Crystal record: Zr2NbSe2Te4 (P3m1)

This crystal was derived from Hf2NbSe2Te4 (P3m1; itself made from HfTe2 by substitution) by replacing Hf by Zr.

Method
We optimised the atoms and lattice with plane-wave r2SCAN+D3(BJ) in VASP, keeping the symmetry. We then ran the hybrid HSE06+D3(BJ) (VASP) on the result. For comparison we relaxed it with rev-vdW-DF2 (VASP).

Computing times, on virtual CPUs of a shared Intel Xeon server
Method | k-points | One run
r2SCAN+D3(BJ) (VASP) | 9×9×2 | not given
r2SCAN+D3(BJ) (GPAW) | 9×9×2 | 3.2 min on 8 CPUs
rev-vdW-DF2 (VASP) | 9×9×2 | not given
M11-L (VASP) | 9×9×2 | not given
HSE06+D3(BJ) (VASP) | 8×8×2 | not given
One run is the wall time to compute the 9-atom cell from scratch, at fixed geometry with those k-points, plus any analysis of its bands, orbitals and charges, which differs between methods. HSE06+D3(BJ) (VASP) takes its exact exchange from every second k-point along each axis.

HSE06+D3(BJ) tends to make a metal's bands too wide and its moments too large, so a GGA is often nearer to measurement. The density of states is a broadened average over interpolated bands, and can be 20% or more from the value at the Fermi level itself.

Structure
data_Zr2NbSe2Te4
_symmetry_space_group_name_H-M 'P3m1'
_symmetry_Int_Tables_number 156
_cell_length_a 3.801
_cell_length_b 3.801
_cell_length_c 19.771
_cell_angle_alpha 90
_cell_angle_beta 90
_cell_angle_gamma 120
loop_
_atom_site_label
_atom_site_fract_x
_atom_site_fract_y
_atom_site_fract_z
Se1 0.6667 0.3333 0.2559
Se2 0.3333 0.6667 0.4143
Nb1 0 0 0.6606
Te1 0.3333 0.6667 0.0984
Te2 0.6667 0.3333 0.5711
Te3 0.3333 0.6667 0.7498
Te4 0.6667 0.3333 0.9104
Zr1 0 0 0.0045
Zr2 0 0 0.335

Properties
Method | Formation energy (eV/atom) | Volume per atom (Å³) | Density of states at E_F (states/eV per atom)
r2SCAN+D3(BJ) | −1.027 | 27.48 | 0.41
HSE06+D3(BJ) | n/a | n/a | 0.28
rev-vdW-DF2 | −0.882 | 26.86 | 0.46

It has no band gap in r2SCAN+D3(BJ), and the states at the Fermi level are mainly Nb d and Zr d. It has none in HSE06+D3(BJ) either. The hybrid sX-LDA in the program VASP has no result, as it failed a test of convergence.